Relaxed structures: RuRh2Ga3

In RuRh2Ga3, a fraction x of the Ga atoms was replaced by In. Every composition used one cell of 12 atoms with 6 of these sites, and the atoms and the lattice relaxed.

RuRh2Ga3 (P4/mmm), relaxed in MS-PBEl (VASP):
{"group": "P4/mmm", "cell": {"a": 3.007, "c": 8.961}, "sites": [["Ga", "1d", 0.5, 0.5, 0.5], ["Ga", "2h", 0.5, 0.5, 0.1616], ["Rh", "2g", 0, 0, 0.3347], ["Ru", "1a", 0, 0, 0]]}

RuRh2Ga3 (P4/mmm), relaxed in HISS (our DFT code):
{"group": "P4/mmm", "cell": {"a": 2.989, "c": 8.885}, "sites": [["Ga", "1d", 0.5, 0.5, 0.5], ["Ga", "2h", 0.5, 0.5, 0.1596], ["Rh", "2g", 0, 0, 0.3349], ["Ru", "1a", 0, 0, 0]]}

RuRh2Ga3 (P4/mmm), relaxed in optB88-vdW (SIESTA):
{"group": "P4/mmm", "cell": {"a": 3.052, "c": 9.1}, "sites": [["Ga", "1d", 0.5, 0.5, 0.5], ["Ga", "2h", 0.5, 0.5, 0.1613], ["Rh", "2g", 0, 0, 0.3348], ["Ru", "1a", 0, 0, 0]]}

Ru2Rh4InGa5 (I4/mmm), relaxed in PBEsol (our DFT code):
{"group": "I4/mmm", "cell": {"a": 4.283, "c": 18.134}, "sites": [["Ga", "2a", 0, 0, 0], ["Ga", "4e", 0, 0, 0.1707], ["Ga", "4e", 0, 0, 0.3286], ["In", "2b", 0, 0, 0.5], ["Rh", "8g", 0, 0.5, 0.0874], ["Ru", "4d", 0, 0.5, 0.25]]}

Ru2Rh4InGa5 (I4/mmm), relaxed in HISS (our DFT code):
{"group": "I4/mmm", "cell": {"a": 4.274, "c": 18.022}, "sites": [["Ga", "2a", 0, 0, 0], ["Ga", "4e", 0, 0, 0.1715], ["Ga", "4e", 0, 0, 0.3278], ["In", "2b", 0, 0, 0.5], ["Rh", "8g", 0, 0.5, 0.0872], ["Ru", "4d", 0, 0.5, 0.25]]}

RuRh2In2Ga (I4/mmm), relaxed in PBEsol (our DFT code):
{"group": "I4/mmm", "cell": {"a": 4.427, "c": 18.716}, "sites": [["Ga", "4e", 0, 0, 0.1721], ["In", "2a", 0, 0, 0], ["In", "2b", 0, 0, 0.5], ["In", "4e", 0, 0, 0.3312], ["Rh", "8g", 0, 0.5, 0.0867], ["Ru", "4d", 0, 0.5, 0.25]]}

RuRh2In2Ga (I4/mmm), relaxed in MS-PBEl (VASP):
{"group": "I4/mmm", "cell": {"a": 4.444, "c": 18.775}, "sites": [["Ga", "4e", 0, 0, 0.1728], ["In", "2a", 0, 0, 0], ["In", "2b", 0, 0, 0.5], ["In", "4e", 0, 0, 0.3311], ["Rh", "8g", 0, 0.5, 0.0869], ["Ru", "4d", 0, 0.5, 0.25]]}

RuRh2In2Ga (I4/mmm), relaxed in HISS (our DFT code):
{"group": "I4/mmm", "cell": {"a": 4.421, "c": 18.627}, "sites": [["Ga", "4e", 0, 0, 0.1736], ["In", "2a", 0, 0, 0], ["In", "2b", 0, 0, 0.5], ["In", "4e", 0, 0, 0.331], ["Rh", "8g", 0, 0.5, 0.0864], ["Ru", "4d", 0, 0.5, 0.25]]}

RuRh2In2Ga (I4/mmm), relaxed in HSE06 (our DFT code):
{"group": "I4/mmm", "cell": {"a": 4.44, "c": 18.728}, "sites": [["Ga", "4e", 0, 0, 0.1733], ["In", "2a", 0, 0, 0], ["In", "2b", 0, 0, 0.5], ["In", "4e", 0, 0, 0.331], ["Rh", "8g", 0, 0.5, 0.0864], ["Ru", "4d", 0, 0.5, 0.25]]}

RuRh2In2Ga (I4/mmm), relaxed in optB88-vdW (SIESTA):
{"group": "I4/mmm", "cell": {"a": 4.514, "c": 19.105}, "sites": [["Ga", "4e", 0, 0, 0.1725], ["In", "2a", 0, 0, 0], ["In", "2b", 0, 0, 0.5], ["In", "4e", 0, 0, 0.3312], ["Rh", "8g", 0, 0.5, 0.0869], ["Ru", "4d", 0, 0.5, 0.25]]}

Ru2Rh4In5Ga (I4mm), relaxed in PBEsol (our DFT code):
{"group": "I4mm", "cell": {"a": 4.47, "c": 18.898}, "sites": [["Ga", "2a", 0, 0, 0.5788], ["In", "2a", 0, 0, 0.0832], ["In", "2a", 0, 0, 0.2492], ["In", "2a", 0, 0, 0.4197], ["In", "2a", 0, 0, 0.7477], ["In", "2a", 0, 0, 0.9193], ["Rh", "4b", 0, 0.5, 0.1638], ["Rh", "4b", 0, 0.5, 0.3328], ["Ru", "4b", 0, 0.5, 0.0044]]}

Ru2Rh4In5Ga (I4mm), relaxed in HISS (our DFT code):
{"group": "I4mm", "cell": {"a": 4.466, "c": 18.805}, "sites": [["Ga", "2a", 0, 0, 0.5772], ["In", "2a", 0, 0, 0.0828], ["In", "2a", 0, 0, 0.2493], ["In", "2a", 0, 0, 0.4202], ["In", "2a", 0, 0, 0.7477], ["In", "2a", 0, 0, 0.92], ["Rh", "4b", 0, 0.5, 0.1642], ["Rh", "4b", 0, 0.5, 0.3329], ["Ru", "4b", 0, 0.5, 0.0044]]}

RuRh2In3 (P4/mmm), relaxed in MS-PBEl (VASP):
{"group": "P4/mmm", "cell": {"a": 3.21, "c": 9.551}, "sites": [["In", "1d", 0.5, 0.5, 0.5], ["In", "2h", 0.5, 0.5, 0.1641], ["Rh", "2g", 0, 0, 0.3346], ["Ru", "1a", 0, 0, 0]]}

RuRh2In3 (P4/mmm), relaxed in HISS (our DFT code):
{"group": "P4/mmm", "cell": {"a": 3.189, "c": 9.481}, "sites": [["In", "1d", 0.5, 0.5, 0.5], ["In", "2h", 0.5, 0.5, 0.1626], ["Rh", "2g", 0, 0, 0.3347], ["Ru", "1a", 0, 0, 0]]}

RuRh2In3 (P4/mmm), relaxed in HSE06 (our DFT code):
{"group": "P4/mmm", "cell": {"a": 3.203, "c": 9.528}, "sites": [["In", "1d", 0.5, 0.5, 0.5], ["In", "2h", 0.5, 0.5, 0.1628], ["Rh", "2g", 0, 0, 0.3348], ["Ru", "1a", 0, 0, 0]]}
